Relaxed structures: CoPt2Cu

Films of CoPt2Cu with (110) faces were cut to different thicknesses. Each has the bulk's composition, and bare surfaces. The in-plane lattice was held at the bulk's, and all atoms relaxed.

The (110) surface of CoPt2Cu (P4/mmm), 3.8 Å film, spin-polarized, relaxed in r2SCAN:
8
Lattice="7.241 0 0 0 3.8468 0 0 0 14.9101" pbc="T T F"
Pt 1.757 0 6.517
Pt 5.484 0 6.517
Co 0 1.923 6.544
Cu 3.621 1.923 6.558
Co 0 0 8.366
Cu 3.621 0 8.352
Pt 1.757 1.923 8.393
Pt 5.484 1.923 8.393

The (110) surface of CoPt2Cu (P4/mmm), 3.8 Å film, spin-polarized, relaxed in PBEsol:
8
Lattice="7.1867 0 0 0 3.8204 0 0 0 14.9101" pbc="T T F"
Pt 1.786 0 6.508
Pt 5.401 0 6.508
Cu 3.593 1.91 6.533
Co 0 1.91 6.674
Co 0 0 8.236
Cu 3.593 0 8.377
Pt 1.786 1.91 8.402
Pt 5.401 1.91 8.402

The (110) surface of CoPt2Cu (P4/mmm), 5.7 Å film, spin-polarized, relaxed in r2SCAN:
12
Lattice="7.241 0 0 0 3.8468 0 0 0 16.8203" pbc="T T F"
Pt 1.778 0 6.505
Pt 5.463 0 6.505
Co 0 1.923 6.541
Cu 3.621 1.923 6.507
Co 0 0 8.41
Cu 3.621 0 8.41
Pt 1.792 1.923 8.41
Pt 5.449 1.923 8.41
Pt 1.778 0 10.315
Pt 5.463 0 10.315
Co 0 1.923 10.279
Cu 3.621 1.923 10.313

The (110) surface of CoPt2Cu (P4/mmm), 5.7 Å film, spin-polarized, relaxed in PBEsol:
12
Lattice="7.1867 0 0 0 3.8204 0 0 0 16.8203" pbc="T T F"
Pt 1.74 0 6.526
Pt 5.447 0 6.526
Cu 3.593 1.91 6.486
Co 0 1.91 6.646
Co 0 0 8.41
Cu 3.593 0 8.41
Pt 1.814 1.91 8.41
Pt 5.373 1.91 8.41
Co 0 1.91 10.175
Pt 1.74 0 10.295
Pt 5.447 0 10.295
Cu 3.593 1.91 10.334

The (110) surface of CoPt2Cu (P4/mmm), 7.6 Å film, spin-polarized, relaxed in r2SCAN:
16
Lattice="7.241 0 0 0 3.8468 0 0 0 18.7304" pbc="T T F"
Pt 1.755 0 6.494
Pt 5.486 0 6.494
Cu 3.621 1.923 6.474
Co 0 1.923 6.565
Cu 3.621 0 8.33
Co 0 0 8.421
Pt 1.823 1.923 8.404
Pt 5.418 1.923 8.404
Pt 1.823 0 10.326
Pt 5.418 0 10.326
Co 0 1.923 10.309
Cu 3.621 1.923 10.4
Co 0 0 12.165
Pt 1.755 1.923 12.236
Pt 5.486 1.923 12.236
Cu 3.621 0 12.257

The (110) surface of CoPt2Cu (P4/mmm), 7.6 Å film, spin-polarized, relaxed in PBEsol:
16
Lattice="7.1867 0 0 0 3.8204 0 0 0 18.7304" pbc="T T F"
Pt 1.764 0 6.524
Pt 5.422 0 6.524
Cu 3.593 1.91 6.511
Co 0 1.91 6.652
Co 0 0 8.34
Cu 3.593 0 8.373
Pt 1.782 1.91 8.424
Pt 5.405 1.91 8.424
Pt 1.782 0 10.307
Pt 5.405 0 10.307
Co 0 1.91 10.39
Cu 3.593 1.91 10.357
Co 0 0 12.079
Cu 3.593 0 12.219
Pt 1.764 1.91 12.207
Pt 5.422 1.91 12.207
